Monoclinic Nb3V3Ru2 from first principles

This crystal was modelled from Nb3Ru (Cmcm) by making a 2 + 2 superlattice of Nb and V (001) planes ({110} on the underlying cubic axes).

Structure relaxed by r2SCAN in the program VASP. Relaxed separately: PBEsol (GPAW) and the machine-learned potential PET-OMAD-S.

Computing times, on virtual CPUs of a shared Intel Xeon server
Method | k-points | One run
r2SCAN (VASP) | 6×6×4 | not given
r2SCAN (GPAW) | 6×6×4 | 18 min on 8 CPUs
PBEsol (GPAW) | 6×6×4 | 6.5 min on 8 CPUs
OFR2 (VASP) | 6×6×4 | not given
PET-OMAD-S | n/a | under 1 s on 1 CPU
One run is the wall time to compute the 16-atom cell from scratch, at fixed geometry with those k-points, plus any analysis of its bands, orbitals and charges, which differs between methods.

The density of states is a broadened average over interpolated bands, and can be 20% or more from the value at the Fermi level itself.

The crystal is monoclinic (C2/m). Its primitive cell in POSCAR format:
Nb3V3Ru2
1.0
5.4024 -0.0028 -0.0023
-1.7888 5.0977 0.0023
-0.0038 0.0027 8.7366
V Nb Ru
6 6 4
Direct
0.1231 0.8769 0.3884
0.8769 0.1231 0.6116
0.1232 0.3727 0.3852
0.8768 0.6273 0.6148
0.3727 0.1232 0.6148
0.6273 0.8768 0.3852
0.1234 0.8766 0.864
0.8766 0.1234 0.136
0.1248 0.3748 0.8654
0.8752 0.6252 0.1346
0.3748 0.1248 0.1346
0.6252 0.8752 0.8654
0.6253 0.3747 0.3869
0.6266 0.3734 0.8634
0.3734 0.6266 0.1366
0.3747 0.6253 0.6131

At 0 K, PET-OMAD-S finds no imaginary vibration in a supercell of 64 atoms.

Property | Method and value
Formation energy (eV/atom) | r2SCAN gives −0.237, PBEsol gives −0.192, PET-OMAD-S gives −0.177
Volume per atom (Å³) | r2SCAN gives 15.03, PBEsol gives 14.71, PET-OMAD-S gives 14.70
Bulk modulus (GPa) | PET-OMAD-S gives 204
Density of states within 0.4 eV of E_F (states/eV per atom) | r2SCAN gives 0.67, PBEsol gives 0.72

It has no band gap in r2SCAN, and the states at the Fermi level are mainly V d and Nb d.